Crystal record: Ta5P6 (P63/mcm)

Ta5P6 was built from Ta5N6 (P63/mcm) by replacing N by P.

VASP relaxed the cell in PBEsol, with PBE PAW potentials (P, Ta_pv), a 520 eV cutoff, Gaussian smearing of 0.1 eV. A copy was also relaxed with the machine-learned potential PET-OMat-S.

Computing times, on virtual CPUs of a shared server
Method | k-points | One run
PBEsol (VASP) | 6×6×3 | 3 min on 6 CPUs
PET-OMat-S | n/a | under 1 s on 1 CPU
One run is the wall time to compute the 22-atom cell from scratch, at fixed geometry with those k-points, plus any analysis of its bands, orbitals and charges, which differs between methods.

A machine-learned potential finds that this structure, once disturbed, distorts and gains at least 12 meV per atom. The density of states is a broadened average over interpolated bands, and can be 20% or more from the value at the Fermi level itself. The formation energy's elemental references include orthorhombic P.

Hexagonal, P63/mcm (No. 193), with a = 5.976 Å, c = 11.606 Å
P 12k (0, 0.6918, 0.1180)
Ta 6g (0, 0.3453, 1/4), 4d (1/3, 2/3, 0)

At 0 K, PET-OMat-S finds it unstable, with imaginary vibration at the zone centre (down to 34i cm⁻¹).

Property | Method and value
Formation energy (eV/atom) | PBEsol gives −0.607, PET-OMat-S gives −0.548
Volume per atom (Å³) | PBEsol gives 16.32, PET-OMat-S gives 16.75
Bulk modulus (GPa) | PET-OMat-S gives 103
Density of states within 0.4 eV of E_F (states/eV per atom) | PBEsol gives 0.40

It has no band gap in PBEsol, and the states at the Fermi level are mainly Ta d.